Relaxed structures: Sc3AlN4

Films of Sc3AlN4 with (010) faces were cut to different thicknesses. Each has the bulk's composition, and bare surfaces. Indices refer to the conventional cell of the ordered crystal (C2/m). On the cubic axes of the simpler crystal in which Al and Sc aren't told apart, (010) is of the type {110}. The in-plane lattice was held at the bulk's, and all atoms relaxed.

The (010) surface of Sc3AlN4 (C2/m), 4.6 Å film, relaxed in r2SCAN (VASP):
24
Lattice="5.4145 -0.0037 0 -1.7174 10.1678 0 0 0 16.0927" pbc="T T F"
Sc 3.317 2.476 6.496
N 0.358 4.017 6.506
N 3.339 6.147 6.506
Sc 0.38 7.688 6.496
Sc 0 0 6.592
N 1.814 1.16 6.614
N 1.883 9.005 6.614
Al 1.849 5.082 6.751
Al 2.707 -0.002 8.046
N 4.443 1.291 8.046
Sc 0.803 2.626 8.046
N 2.765 3.746 8.046
Sc -0.859 5.084 8.046
N 0.932 6.418 8.046
Sc 2.895 7.538 8.046
N -0.745 8.873 8.046
Al 1.849 5.082 9.342
Sc 0 0 9.501
N 1.814 1.16 9.479
N 1.883 9.005 9.479
Sc 3.317 2.476 9.597
N 0.358 4.017 9.586
N 3.339 6.147 9.586
Sc 0.38 7.688 9.597

The (010) surface of Sc3AlN4 (C2/m), 7.7 Å film, relaxed in r2SCAN (VASP):
40
Lattice="5.4145 -0.0037 0 -1.7174 10.1678 0 0 0 19.1855" pbc="T T F"
Sc 3.376 2.503 6.513
N 0.356 4.003 6.512
N 3.341 6.161 6.512
Sc 0.321 7.661 6.513
Sc 0 0 6.56
N 1.854 1.191 6.622
N 1.843 8.973 6.622
Al 1.849 5.082 6.857
N 4.483 1.279 7.926
Sc -0.859 5.084 7.902
N -0.786 8.885 7.926
Al 2.707 -0.002 8.004
Sc 0.864 2.583 7.969
Sc 2.833 7.581 7.969
N 2.73 3.81 8.066
N 0.967 6.354 8.066
Sc 0 0 9.593
N 1.882 1.142 9.593
Sc 3.572 2.544 9.593
N 0.098 3.854 9.593
Al 1.849 5.082 9.593
N 3.599 6.31 9.593
Sc 0.125 7.62 9.593
N 1.815 9.022 9.593
N 2.73 3.81 11.12
N 0.967 6.354 11.12
Al 2.707 -0.002 11.182
Sc 0.864 2.583 11.217
Sc 2.833 7.581 11.217
N 4.483 1.279 11.26
Sc -0.859 5.084 11.284
N -0.786 8.885 11.26
Al 1.849 5.082 12.329
Sc 0 0 12.625
N 1.854 1.191 12.563
N 1.843 8.973 12.563
Sc 3.376 2.503 12.673
N 0.356 4.003 12.673
N 3.341 6.161 12.673
Sc 0.321 7.661 12.673
